Relaxed structures: Ga2CS

One point defect at a time was put into Ga2CS: S-on-C antisite; Ga vacancy (3-fold site); H interstitial. The perfect cell has 28 atoms. Its lattice was held, and the atoms relaxed.

A neutral S-on-C antisite in Ga2CS (R3m), 28-atom cell, relaxed in PBEsol (GPAW):
{"group": "R3", "cell": {"a": 9.271, "c": 18.354}, "sites": [["C", "9b", 0.0394, 0.8064, 0.682], ["C", "9b", 0.1445, 0.4362, 0.0156], ["Ga", "3a", 0, 0, 0.1362], ["Ga", "3a", 0, 0, 0.6626], ["Ga", "9b", 0.0412, 0.8067, 0.3284], ["Ga", "9b", 0.0457, 0.8093, 0.7893], ["Ga", "9b", 0.1083, 0.384, 0.6557], ["Ga", "9b", 0.1431, 0.4318, 0.1228], ["S", "3a", 0, 0, 0.0108], ["S", "3a", 0, 0, 0.5228], ["S", "9b", 0.0493, 0.8046, 0.1896], ["S", "9b", 0.1419, 0.429, 0.5224]]}

A neutral Ga vacancy (3-fold site) in Ga2CS (R3m), 28-atom cell, spin-polarized, relaxed in PBEsol (GPAW):
{"group": "R3", "cell": {"a": 9.271, "c": 18.354}, "sites": [["C", "3a", 0, 0, 0.5866], ["C", "9b", 0.0559, 0.7823, 0.2563], ["C", "9b", 0.1424, 0.4306, 0.5867], ["Ga", "3a", 0, 0, 0.6942], ["Ga", "9b", 0.0455, 0.8132, 0.8978], ["Ga", "9b", 0.0485, 0.8105, 0.3611], ["Ga", "9b", 0.1392, 0.4336, 0.2324], ["Ga", "9b", 0.1488, 0.4356, 0.6945], ["S", "3a", 0, 0, 0.096], ["S", "9b", 0.0498, 0.8113, 0.7592], ["S", "9b", 0.1426, 0.428, 0.0913]]}

A neutral H interstitial in Ga2CS (R3m), 28-atom cell, relaxed in PBEsol (GPAW):
29
Lattice="3.5042 4.0463 6.1179 5.2563 -1.0116 -6.1179 -1.7521 5.0579 -6.1179" pbc="T T T"
H 4.078 2.353 -9.192
C 1.74 5.018 -8.584
C 5.27 5.144 -8.539
Ga 3.566 2.044 -6.621
Ga 1.765 5.054 -6.614
Ga 5.273 5.063 -6.567
S 5.278 1.01 -5.403
S 0.023 4.039 -5.383
S 3.517 4.04 -5.401
S 5.286 7.081 -5.377
Ga 0.538 4.337 -2.926
Ga 1.772 0.993 -2.842
Ga 5.223 0.966 -2.824
Ga 6.98 3.935 -2.821
Ga 3.596 4.028 -2.803
Ga 1.779 7.139 -2.797
Ga 5.146 7.062 -2.818
C 1.866 2.988 -2.43
C 5.265 2.955 -2.433
C 6.796 5.928 -2.445
C 3.451 6.036 -2.44
Ga 1.794 3.013 -0.458
Ga 5.278 3.005 -0.466
Ga 3.514 6.043 -0.47
S 3.532 2.002 0.743
S 1.765 5.037 0.735
S 5.306 5.059 0.684
C 3.526 4.075 3.664
Ga 3.524 4.052 5.636
